Monoclinic KMgCuTe2 from first principles

This crystal was modelled from KMgCuS2 (P2/c) by replacing S by Te.

VASP relaxed the cell in PBEsol, with PBE PAW potentials (Mg, K_sv, Cu, Te), a 520 eV cutoff, Gaussian smearing of 0.02 eV. That geometry also served for the hybrid HSE06 (VASP), r2SCAN (GPAW) and HLE16 (VASP).

Computing times, on virtual CPUs of a shared Intel Xeon server
Method | k-points | One run
PBEsol (VASP) | 4×5×4 | not given
HLE16 (VASP) | 4×5×4 | not given
r2SCAN (GPAW) | 4×5×4 | 8.6 min on 8 CPUs
HSE06 (VASP) | 2×3×2 | not given
One run is the wall time to compute the 10-atom cell from scratch, at fixed geometry with those k-points, plus any analysis of its bands, orbitals and charges, which differs between methods.

A machine-learned potential finds that this structure, once disturbed, distorts and gains at least 14 meV per atom. The relaxed crystal lies within 0.1 Å of the higher symmetry Cmme. In a test of crystals so near a higher symmetry, about one in twenty had stopped over 1 meV per atom short of its minimum. Spin-orbit coupling is left out of the properties listed below, though the crystal holds Te. HLE16 is the GGA HCTH with its exchange raised by a quarter and its correlation halved, for band gaps.

Property | Method and value
Band gap (eV) | PBEsol gives 1.81, HSE06 gives 2.70, r2SCAN gives 2.19, HLE16 gives 3.35
Formation energy (eV/atom) | PBEsol gives −0.609
Volume per atom (Å³) | PBEsol gives 30.40
Harmonic-mean electron mass (m_e) | PBEsol gives 0.527, r2SCAN gives 0.493, HLE16 gives 0.786
Harmonic-mean hole mass (m_e) | HLE16 gives 1.38

In PBEsol the gap is nearly direct; the valence edge is mainly Te p and Cu d. The hybrid DD-PBE0 in the program VASP has no result, as it needs a permittivity, and no sound one was reached. The machine-learned potential SevenNet-0+D3(BJ) has no result, as it relaxes the parent to another structure.

{"space_group": "P2/c (No. 13)", "abc_angstrom": [8.22, 6.116, 6.595], "angles": [90, 113.54, 90], "sites": [["Mg", "2f", 0.5, 0.0002, 0.25], ["Te", "4g", 0.2624, 0.2333, 0.8816], ["K", "2e", 0, 0.263, 0.25], ["Cu", "2b", 0.5, 0.5, 0]]}